Relaxed structures: MgCdZnSe3

One point defect at a time was put into MgCdZnSe3: Cd vacancy; H interstitial. The perfect cell has 30 atoms. Its lattice was held, and the atoms relaxed.

A neutral Cd vacancy in MgCdZnSe3 (Imm2), 30-atom cell, spin-polarized, relaxed in PBEsol:
29
Lattice="4.1535 8.292 0 8.307 -4.146 0 -2.0768 6.219 -8.8692" pbc="T T T"
Cd 6.213 6.043 -8.86
Cd 2.094 10.541 -8.86
Cd 1.932 6.251 -8.784
Cd 6.375 10.333 -8.784
Se 4.372 2.068 -7.273
Se -0.219 6.224 -7.273
Se 4.106 6.194 -7.246
Se 8.307 6.219 -7.24
Se 4.201 10.39 -7.246
Zn 4.163 4.089 -5.906
Zn 8.28 4.107 -5.921
Zn -0.01 4.203 -5.906
Zn 4.154 8.292 -5.921
Zn 8.334 8.331 -5.921
Se 2.077 4.146 -4.557
Se 2.064 8.277 -4.588
Se 6.243 8.307 -4.588
Se 6.239 -0.031 -4.52
Se 6.222 4.177 -4.52
Mg 2.012 2.065 -3.007
Mg 6.23 2.073 -3.02
Mg 2.141 6.227 -3.007
Mg 10.428 6.177 -2.991
Mg 6.186 6.261 -2.991
Se 8.305 -2.35 -1.457
Se 8.328 2.003 -1.519
Se 4.132 2.143 -1.519
Se 8.307 6.219 -1.516
Se 4.156 6.496 -1.457

A neutral H interstitial in MgCdZnSe3 (Imm2), 30-atom cell, spin-polarized, relaxed in PBEsol:
31
Lattice="4.1535 8.292 0 8.307 -4.146 0 -2.0768 6.219 -8.8692" pbc="T T T"
Cd 6.224 2.11 -8.758
Cd 2.14 10.413 -8.752
Cd 6.249 6.208 -8.728
Cd 2.074 6.333 -8.716
Se -0.01 6.26 -7.152
Se 4.166 6.265 -7.154
Se 8.345 6.26 -7.176
Se 4.279 10.426 -7.25
Se 4.168 2.12 -7.133
Zn 4.202 8.379 -5.884
Zn 0.035 4.166 -5.843
Zn 4.138 4.199 -5.807
Zn 8.31 4.193 -5.842
Zn 8.335 8.321 -5.825
Se 2.108 8.35 -4.557
Se 6.26 -0.027 -4.505
Se 2.079 4.241 -4.465
Se 6.237 4.189 -4.5
Se 6.246 8.356 -4.509
Mg 2.074 2.141 -2.995
Mg 6.189 2.076 -3.043
Mg 6.177 6.276 -3.016
Mg 10.358 6.192 -2.937
Mg 2.043 6.351 -2.945
Se 8.315 -2.044 -1.494
Se 8.235 2.017 -1.514
Se 4.15 2.135 -1.505
H 9.892 4.203 -1.535
Se 4.138 6.259 -1.488
Se 8.24 6.381 -1.511
Cd 8.46 4.197 -0.041
